Relaxed structures: PbHfO2S

Hydrostatic pressure was applied to PbHfO2S. The atoms and the lattice relaxed at each pressure.

PbHfO2S (P4/mmm), at 2.5 GPa, relaxed in PBEsol (Quantum ESPRESSO):
{"group": "P4/mmm", "cell": {"a": 4.076, "c": 5.066}, "sites": [["Hf", "1d", 0.5, 0.5, 0.5], ["O", "2e", 0, 0.5, 0.5], ["Pb", "1a", 0, 0, 0], ["S", "1c", 0.5, 0.5, 0]]}

PbHfO2S (P4/mmm), at 5 GPa, relaxed in PBEsol (Quantum ESPRESSO):
{"group": "P4/mmm", "cell": {"a": 4.058, "c": 5.019}, "sites": [["Hf", "1d", 0.5, 0.5, 0.5], ["O", "2e", 0, 0.5, 0.5], ["Pb", "1a", 0, 0, 0], ["S", "1c", 0.5, 0.5, 0]]}

PbHfO2S (P4/mmm), at 7.5 GPa, relaxed in PBEsol (Quantum ESPRESSO):
{"group": "P4/mmm", "cell": {"a": 4.041, "c": 4.978}, "sites": [["Hf", "1d", 0.5, 0.5, 0.5], ["O", "2e", 0, 0.5, 0.5], ["Pb", "1a", 0, 0, 0], ["S", "1c", 0.5, 0.5, 0]]}

PbHfO2S (P4/mmm), at 10 GPa, relaxed in PBEsol (Quantum ESPRESSO):
{"group": "P4/mmm", "cell": {"a": 4.026, "c": 4.94}, "sites": [["Hf", "1d", 0.5, 0.5, 0.5], ["O", "2e", 0, 0.5, 0.5], ["Pb", "1a", 0, 0, 0], ["S", "1c", 0.5, 0.5, 0]]}
